Computed properties of Y3ZnGa2 (I4/mmm)

This crystal was modelled from Y3ZnGa2 (P4/mmm) by rearranging the Zn and Ga atoms into a pattern of space group I4/mmm.

How was it computed?
VASP relaxed the cell in r2SCAN, with PBE PAW potentials (Zn, Ga_d, Y_sv), a 450 eV cutoff, Gaussian smearing of 0.1 eV. A copy was also relaxed with PBEsol (GPAW) and the machine-learned potential PET-MAD-S 1.6.

Computing times, on virtual CPUs of a shared Intel Xeon server
Method | k-points | One run
r2SCAN (VASP) | 7×7×7 | not given
r2SCAN (GPAW) | 7×7×7 | 58 min on 8 CPUs
PBEsol (GPAW) | 7×7×7 | 13 min on 8 CPUs
MS-B86bl (VASP) | 7×7×7 | not given
PET-MAD-S 1.6 | n/a | under 1 s on 1 CPU
One run is the wall time to compute the 12-atom cell from scratch, at fixed geometry with those k-points, plus any analysis of its bands, orbitals and charges, which differs between methods.

The density of states is a broadened average over interpolated bands, and can be 20% or more from the value at the Fermi level itself. The k-mesh alone can make changes of about 3% in the density of states, so its trend here is hardly resolved.

What does the calculation predict?
Property | Method and value
Formation energy (eV/atom) | r2SCAN gives −0.605, PBEsol gives −0.569, PET-MAD-S 1.6 gives −0.595
Volume per atom (Å³) | r2SCAN gives 22.59, PBEsol gives 21.81, PET-MAD-S 1.6 gives 22.64
Bulk modulus (GPa) | PET-MAD-S 1.6 gives 62
Density of states within 0.4 eV of E_F (states/eV per atom) | r2SCAN gives 0.51, PBEsol gives 0.58

It has no band gap in r2SCAN, and the states at the Fermi level are mainly Y d.

What is known of its stability?
At 0 K, PET-MAD-S 1.6 finds no imaginary vibration in a supercell of 48 atoms.

Where are the atoms?
The crystal is tetragonal (I4/mmm). Its primitive cell in POSCAR format:
Y3ZnGa2
1.0
-3.5541 3.5541 0
-3.5541 -3.5541 0
3.5541 0 10.7287
Zn Ga Y
2 4 6
Direct
0.2489 0.7489 0.4977
0.5845 0.0845 0.1689
0.7479 0.2479 0.4957
0.0855 0.5855 0.171
0.4167 0.9167 0.8333
0.9167 0.4167 0.8333
0.0007 0.0007 0.0013
0.5007 0.5007 0.0013
0.1667 0.1667 0.3333
0.6667 0.6667 0.3333
0.3327 0.3327 0.6654
0.8327 0.8327 0.6654